Relaxed structures: Pt5Cu3

In Pt5Cu3, one Pt atom in 15 (site 4 of 5) was replaced by Co, Zn or Pd. All runs used one cell of 24 atoms, in which the atoms and the lattice relaxed.

Co substituting for Pt (site 4 of 5) in Pt5Cu3 (P1), 1 in 15, spin-polarized, relaxed in r2SCAN:
24
Lattice="4.6458 -1.5871 -5.1493 -5.4398 -4.6143 -0.0168 -3.905 3.0311 -5.1767" pbc="T T T"
Pt -0.798 -0.653 -9.644
Pt -2.339 -2.781 -8.993
Cu -3.131 -0.273 -8.371
Pt -4.681 -2.36 -7.73
Cu -1.562 -4.484 -7.082
Cu -0.795 0.127 -7.089
Cu -7.013 -1.985 -6.468
Cu -2.335 -1.971 -6.472
Pt -3.862 -4.107 -5.877
Pt -3.078 0.488 -5.852
Pt -4.632 -1.596 -5.153
Pt -0.054 -1.581 -5.167
Pt -1.609 -3.616 -4.456
Pt -0.799 0.918 -4.479
Co -2.324 -1.184 -3.865
Pt 2.309 -1.175 -3.806
Cu -3.891 -3.309 -3.191
Cu -3.085 1.302 -3.216
Pt -4.584 -0.79 -2.585
Pt -0.07 -0.823 -2.56
Cu -1.579 -2.899 -1.913
Cu -2.326 -0.392 -1.307
Pt -3.858 -2.518 -0.688
Pt -0.01 -0.004 -0.009

Co substituting for Pt (site 4 of 5) in Pt5Cu3 (P1), 1 in 15, spin-polarized, relaxed in PBEsol:
24
Lattice="4.6178 -1.5614 -5.1366 -5.4063 -4.5911 -0.0002 -3.8576 3.0068 -5.1499" pbc="T T T"
Pt -0.77 -0.64 -9.607
Pt -2.305 -2.754 -8.947
Cu -3.085 -0.271 -8.322
Pt -4.633 -2.347 -7.686
Cu -0.775 0.13 -7.064
Cu -1.544 -4.446 -7.045
Cu -6.948 -1.974 -6.425
Cu -2.302 -1.957 -6.434
Pt -3.834 -4.083 -5.834
Pt -3.043 0.485 -5.809
Pt -4.589 -1.594 -5.121
Pt -0.043 -1.564 -5.144
Pt 4.607 -1.558 -5.141
Pt -0.786 0.906 -4.454
Pt -1.593 -3.582 -4.431
Co -2.297 -1.157 -3.861
Pt 2.294 -1.158 -3.798
Cu -3.857 -3.282 -3.164
Cu -3.049 1.286 -3.193
Pt -4.541 -0.796 -2.565
Pt -0.062 -0.822 -2.548
Cu -1.574 -2.876 -1.905
Cu -2.302 -0.398 -1.311
Pt -3.834 -2.503 -0.662

Zn substituting for Pt (site 4 of 5) in Pt5Cu3 (P1), 1 in 15, relaxed in r2SCAN:
24
Lattice="4.6478 -1.5792 -5.1794 -5.4411 -4.6189 -0.0074 -3.8913 3.0275 -5.1965" pbc="T T T"
Pt -0.783 -0.651 -9.688
Pt -2.325 -2.782 -9.04
Cu -3.115 -0.269 -8.412
Pt -4.661 -2.361 -7.763
Cu -1.562 -4.487 -7.115
Cu -0.778 0.131 -7.123
Cu -6.997 -1.994 -6.49
Cu -2.321 -1.972 -6.514
Cu 2.318 -1.972 -6.465
Pt -3.854 -4.1 -5.894
Pt -3.065 0.494 -5.891
Pt -4.626 -1.591 -5.182
Pt -0.031 -1.578 -5.193
Pt -1.6 -3.618 -4.479
Pt -0.786 0.917 -4.504
Zn -2.343 -1.19 -3.857
Pt 2.314 -1.165 -3.819
Cu -3.896 -3.315 -3.198
Cu -3.077 1.302 -3.223
Pt -4.597 -0.795 -2.578
Pt -0.069 -0.811 -2.565
Cu -1.574 -2.907 -1.916
Pt -3.857 -2.528 -0.686
Pt -0.007 -0.007 -0.004

Zn substituting for Pt (site 4 of 5) in Pt5Cu3 (P1), 1 in 15, relaxed in PBEsol:
24
Lattice="4.6257 -1.5691 -5.155 -5.4112 -4.593 -0.0026 -3.8667 3.012 -5.1677" pbc="T T T"
Pt -0.773 -0.646 -9.643
Pt -2.31 -2.765 -8.992
Cu -3.092 -0.265 -8.361
Pt -4.631 -2.349 -7.72
Cu -1.55 -4.462 -7.079
Cu -0.77 0.13 -7.087
Cu -6.951 -1.978 -6.454
Cu -2.303 -1.958 -6.475
Cu 2.311 -1.959 -6.435
Pt -3.831 -4.075 -5.854
Pt -3.049 0.497 -5.849
Pt -4.599 -1.581 -5.153
Pt -0.025 -1.569 -5.163
Pt -1.582 -3.605 -4.462
Pt -0.774 0.914 -4.486
Zn -2.33 -1.184 -3.828
Pt 2.303 -1.16 -3.804
Cu -3.869 -3.293 -3.178
Cu -3.059 1.293 -3.204
Pt -4.581 -0.789 -2.56
Pt -0.058 -0.803 -2.552
Cu -1.564 -2.89 -1.909
Pt -3.837 -2.51 -0.674
Pt -0.005 -0.006 -0.002

Pd substituting for Pt (site 4 of 5) in Pt5Cu3 (P1), 1 in 15, relaxed in r2SCAN:
24
Lattice="4.6832 -1.5921 -5.161 -5.4649 -4.6096 -0.0059 -3.9272 3.0454 -5.1817" pbc="T T T"
Pt -0.794 -0.642 -9.661
Pt -2.356 -2.767 -9.005
Cu -3.128 -0.265 -8.38
Cu 1.563 -0.284 -8.366
Pt -4.694 -2.369 -7.734
Pt -0.025 -2.377 -7.719
Cu -1.579 -4.495 -7.096
Cu -0.798 0.133 -7.088
Cu -7.037 -1.957 -6.473
Cu -2.35 -1.958 -6.455
Cu 2.343 -1.971 -6.451
Pt -3.868 -4.083 -5.862
Pt -3.096 0.523 -5.868
Pt -4.706 -1.565 -5.177
Pt -0.005 -1.581 -5.165
Pt -3.927 3.043 -5.18
Pt -1.553 -3.674 -4.491
Pt -0.789 0.934 -4.493
Pd -2.356 -1.184 -3.816
Pt 2.347 -1.187 -3.818
Cu -3.891 -3.303 -3.211
Pt 0.003 -0.794 -2.552
Cu -1.556 -2.903 -1.924
Pt -3.861 -2.507 -0.712

Pd substituting for Pt (site 4 of 5) in Pt5Cu3 (P1), 1 in 15, relaxed in PBEsol:
24
Lattice="4.6529 -1.583 -5.1349 -5.4319 -4.5873 -0.0067 -3.9006 3.0263 -5.154" pbc="T T T"
Pt -0.789 -0.642 -9.616
Pt -2.342 -2.756 -8.959
Cu -3.109 -0.267 -8.333
Cu 1.553 -0.283 -8.32
Pt -4.667 -2.361 -7.695
Pt -0.023 -2.367 -7.681
Cu -1.568 -4.474 -7.062
Cu -0.792 0.129 -7.055
Cu -2.332 -1.95 -6.425
Cu 2.33 -1.96 -6.421
Cu -6.99 -1.95 -6.441
Pt -3.847 -4.063 -5.826
Pt -3.078 0.521 -5.829
Pt -3.899 3.025 -5.152
Pt -4.673 -1.562 -5.149
Pt -0.004 -1.574 -5.138
Pt -1.546 -3.657 -4.472
Pt -0.783 0.928 -4.474
Pd -2.34 -1.181 -3.801
Pt 2.329 -1.182 -3.801
Cu -3.869 -3.287 -3.19
Pt 0 -0.791 -2.54
Cu -1.548 -2.89 -1.916
Pt -3.84 -2.493 -0.698

Pd substituting for Pt (site 4 of 5) in Pt5Cu3 (P1), 1 in 15, relaxed in r2SCAN+rVV10:
24
Lattice="4.6613 -1.5869 -5.1383 -5.4425 -4.5927 -0.0093 -3.9119 3.0313 -5.1604" pbc="T T T"
Pt -0.794 -0.642 -9.622
Pt -2.351 -2.76 -8.967
Cu -3.119 -0.269 -8.345
Cu 1.553 -0.286 -8.33
Pt -4.679 -2.363 -7.704
Pt -0.028 -2.37 -7.687
Cu -1.575 -4.48 -7.069
Cu -0.797 0.13 -7.06
Cu -7.008 -1.952 -6.449
Cu -2.341 -1.952 -6.43
Cu 2.332 -1.964 -6.426
Pt -3.853 -4.071 -5.84
Pt -3.084 0.518 -5.843
Pt -4.687 -1.562 -5.157
Pt -3.911 3.03 -5.159
Pt -0.006 -1.576 -5.144
Pt -1.549 -3.66 -4.474
Pt -0.787 0.93 -4.475
Pd -2.348 -1.182 -3.801
Pt 2.333 -1.184 -3.8
Cu -3.877 -3.293 -3.199
Pt 0 -0.792 -2.542
Cu -1.551 -2.893 -1.918
Pt -3.844 -2.499 -0.711
